Relaxed structures: Nb2SC

In Nb2SC, every S atom was replaced by Al or Sn. Each began in the structure of Nb2SC, and the atoms and the lattice relaxed within its symmetry.

Nb2SC (P63/mmc), relaxed in AM05 (VASP):
{"group": "P6_3/mmc", "cell": {"a": 3.274, "c": 11.625}, "sites": [["C", "2a", 0, 0, 0], ["Nb", "4f", "1/3", "2/3", 0.0962], ["S", "2d", "1/3", "2/3", 0.75]]}

Nb2SC (P63/mmc), relaxed in PBE (SIESTA):
{"group": "P6_3/mmc", "cell": {"a": 3.316, "c": 11.668}, "sites": [["C", "2a", 0, 0, 0], ["Nb", "4f", "1/3", "2/3", 0.0954], ["S", "2d", "1/3", "2/3", 0.75]]}

Nb2AlC (P63/mmc), relaxed in PBE (SIESTA):
{"group": "P6_3/mmc", "cell": {"a": 3.122, "c": 13.965}, "sites": [["Al", "2d", "1/3", "2/3", 0.75], ["C", "2a", 0, 0, 0], ["Nb", "4f", "1/3", "2/3", 0.0891]]}

Nb2SnC (P63/mmc), relaxed in AM05 (VASP):
{"group": "P6_3/mmc", "cell": {"a": 3.234, "c": 13.797}, "sites": [["C", "2a", 0, 0, 0], ["Nb", "4f", "1/3", "2/3", 0.0832], ["Sn", "2d", "1/3", "2/3", 0.75]]}

Nb2SnC (P63/mmc), relaxed in PBE (SIESTA):
{"group": "P6_3/mmc", "cell": {"a": 3.274, "c": 13.96}, "sites": [["C", "2a", 0, 0, 0], ["Nb", "4f", "1/3", "2/3", 0.0817], ["Sn", "2d", "1/3", "2/3", 0.75]]}

Nb2AlC (P63/mmc), held on the lattice of Nb2SC, relaxed in PBEsol (our DFT code):
{"group": "P6_3/mmc", "cell": {"a": 3.268, "c": 11.563}, "sites": [["Al", "2d", "1/3", "2/3", 0.75], ["C", "2a", 0, 0, 0], ["Nb", "4f", "1/3", "2/3", 0.0929]]}

Nb2AlC (P63/mmc), held on the lattice of Nb2SC, relaxed in AM05 (VASP):
{"group": "P6_3/mmc", "cell": {"a": 3.274, "c": 11.625}, "sites": [["Al", "2d", "1/3", "2/3", 0.75], ["C", "2a", 0, 0, 0], ["Nb", "4f", "1/3", "2/3", 0.0932]]}

Nb2AlC (P63/mmc), held on the lattice of Nb2SC, relaxed in r2SCAN (our DFT code):
{"group": "P6_3/mmc", "cell": {"a": 3.325, "c": 11.538}, "sites": [["Al", "2d", "1/3", "2/3", 0.75], ["C", "2a", 0, 0, 0], ["Nb", "4f", "1/3", "2/3", 0.0926]]}

Nb2AlC (P63/mmc), held on the lattice of Nb2SC, relaxed in PBE (SIESTA):
{"group": "P6_3/mmc", "cell": {"a": 3.316, "c": 11.666}, "sites": [["Al", "2d", "1/3", "2/3", 0.75], ["C", "2a", 0, 0, 0], ["Nb", "4f", "1/3", "2/3", 0.0927]]}
